Relaxed structures: In2Ga3AlAs6

In In2Ga3AlAs6, one Ga atom in 6 (site 1 of 3) was replaced by Ge or Cd. All runs used one cell of 24 atoms, in which the atoms and the lattice relaxed.

Ge substituting for Ga (site 1 of 3) in In2Ga3AlAs6 (Pm), 1 in 6, relaxed in PBEsol (GPAW):
24
Lattice="0 8.2829 0 -7.1649 -4.1415 -0.005 0.0071 -4.1415 10.0612" pbc="T T T"
As -3.682 -2.094 0.003
As -3.682 2.094 0.003
Ge -4.801 0 0.813
In -1.173 2.053 0.798
Ga -4.822 4.141 0.849
In -1.173 6.23 0.798
As -4.866 -4.141 3.32
As -4.859 0 3.317
As -1.113 2.074 3.4
As -1.113 6.209 3.4
Ga -5.958 -2.079 4.174
Ga -5.958 2.079 4.174
In -2.405 0 4.282
In -2.421 4.141 4.271
As -5.928 -2.063 6.659
As -5.928 2.063 6.659
As -2.396 -4.141 6.898
As -2.394 0 6.917
Ga -7.1 -4.141 7.43
Ga -7.113 0 7.447
Al -3.608 -2.075 7.583
Al -3.608 2.075 7.583
As -7.073 -4.141 9.913
As -7.055 0 9.914

Cd substituting for Ga (site 1 of 3) in In2Ga3AlAs6 (Pm), 1 in 6, relaxed in PBEsol (GPAW):
24
Lattice="0 8.269 0 -7.1029 -4.1345 -0.0037 0.0053 -4.1345 10.1777" pbc="T T T"
In -1.178 2.083 0.784
Ga -4.728 4.135 0.843
In -1.178 6.186 0.784
Cd -4.695 0 0.923
As -4.834 -4.135 3.345
As -1.097 2.073 3.399
As -1.097 6.196 3.399
As -4.845 0 3.471
Ga -5.902 -2.073 4.276
In -2.385 0 4.299
Ga -5.902 2.073 4.276
In -2.395 4.135 4.317
As -5.905 -2.081 6.757
As -5.905 2.081 6.757
As -2.374 0 6.901
As -2.384 -4.135 6.956
Ga -7.084 -4.135 7.571
Ga -7.059 0 7.573
Al -3.565 -2.045 7.669
Al -3.565 2.045 7.669
As -7.027 -4.135 9.999
As -6.995 0 10.049
As -3.635 -2 10.12
As -3.635 2 10.12
